Relaxed structures: W3MoSe8

In W3MoSe8, one Se atom in 16 (site 3 of 4) was replaced by S or Bi. All runs used one cell of 24 atoms, in which the atoms and the lattice relaxed.

S substituting for Se (site 3 of 4) in W3MoSe8 (Pmm2), 1 in 16, relaxed in PBE+D3(BJ) (VASP):
24
Lattice="-6.5436 0 0 3.2718 0.0006 5.6672 0 12.748 0.0014" pbc="T T T"
Se -3.275 1.665 0.943
Se 0.003 1.665 0.943
Mo -3.273 6.379 0.95
Mo 0.001 6.379 0.95
Se -3.273 11.041 0.946
Se 0.001 11.041 0.946
Se -4.908 4.694 1.886
Se -1.636 4.695 1.888
Se -4.908 8.063 1.891
Se -1.636 8.06 1.887
W -4.908 12.728 1.911
W -1.636 12.729 1.89
Se -1.636 1.665 3.781
Se 1.636 1.699 3.778
W -1.636 6.38 3.774
W 1.636 6.375 3.773
Se -1.636 11.041 3.781
S 1.636 11.205 3.78
Se -3.27 4.696 4.727
Se -0.001 4.696 4.727
Se -3.275 8.062 4.723
Se 0.004 8.062 4.723
W -3.289 12.729 4.714
W 0.017 12.729 4.714

Bi substituting for Se (site 3 of 4) in W3MoSe8 (Pmm2), 1 in 16, spin-polarized, relaxed in PBE+D3(BJ) (VASP):
24
Lattice="-6.566 0 0 3.283 -0.0024 5.6865 0 13.0278 -0.0054" pbc="T T T"
Se -3.285 1.767 0.944
Se 0.002 1.767 0.944
Se -3.278 11.427 0.941
Se -0.005 11.427 0.941
Mo -3.278 6.463 0.957
Mo -0.005 6.463 0.957
W -4.925 0.095 1.915
W -1.642 0.077 1.892
Se -4.925 4.787 1.897
Se -1.642 4.778 1.894
Se -4.925 8.144 1.881
Se -1.642 8.159 1.895
Se -1.642 1.766 3.791
Se 1.642 1.778 3.788
W -1.642 6.462 3.78
W 1.642 6.474 3.786
Bi 1.642 10.945 3.78
Se -1.642 11.426 3.776
W -3.303 0.094 4.723
W 0.02 0.094 4.723
Se -3.286 4.787 4.739
Se 0.003 4.787 4.739
Se -3.272 8.141 4.75
Se -0.011 8.141 4.75
